Crystal record: SrTiPt2Ga2 (Imm2)

The starting structure is that of ErNiGa (C2/m), with Ni replaced by Pt and Er replaced by equal parts of Sr and Ti in one ordered arrangement.

How was it computed?
The geometry is from PBE (VASP, 450 eV cutoff) under symmetry constraints. Values from the machine-learned potential PET-OMAD-S and r2SCAN (VASP) follow a separate relaxation.

Computing times, on virtual CPUs of a shared server
Method | k-points | One run
PBE (VASP) | 11×11×11 | 3.2 min on 6 CPUs
r2SCAN (VASP) | 11×11×11 | 3.5 min on 16 CPUs
PET-OMAD-S | n/a | under 1 s on 1 CPU
One run is the wall time to compute the 6-atom cell from scratch, at fixed geometry with those k-points, plus any analysis of its bands, orbitals and charges, which differs between methods.

A machine-learned potential finds that this structure, once disturbed, distorts and gains at least 64 meV per atom. The density of states is a broadened average over interpolated bands, and can be 20% or more from the value at the Fermi level itself. The k-mesh alone can make changes of about 3% in the density of states, so its trend here is hardly resolved.

Where are the atoms?
The crystal is orthorhombic (Imm2). Its primitive cell in POSCAR format:
SrTiPt2Ga2
1.0
5.6675 -1.8956 0.0957
5.6675 1.8956 0.0957
-4.9038 0 5.5209
Ti Ga Sr Pt
1 2 1 2
Direct
0.5 0.5 0.7633
0.1665 0.1665 0.7334
0.8335 0.8335 0.4004
0.5 0.5 0.2408
0.8318 0.8318 0.7628
0.1682 0.1682 0.0992

What is known of its stability?
At 0 K, PET-OMAD-S finds it unstable, with imaginary vibration in a supercell of 48 atoms (down to 51i cm⁻¹).

What does the calculation predict?
Property | PBE | PET-OMAD-S | r2SCAN
Formation energy (eV/atom) | −0.640 | −0.646 | n/a
Volume per atom (Å³) | 20.07 | 19.03 | 19.59
Bulk modulus (GPa) | n/a | 95 | n/a
Density of states at E_F (states/eV per atom) | 0.69 | n/a | 0.67

It has no band gap in PBE, and the states at the Fermi level are mainly Ti d and Pt d.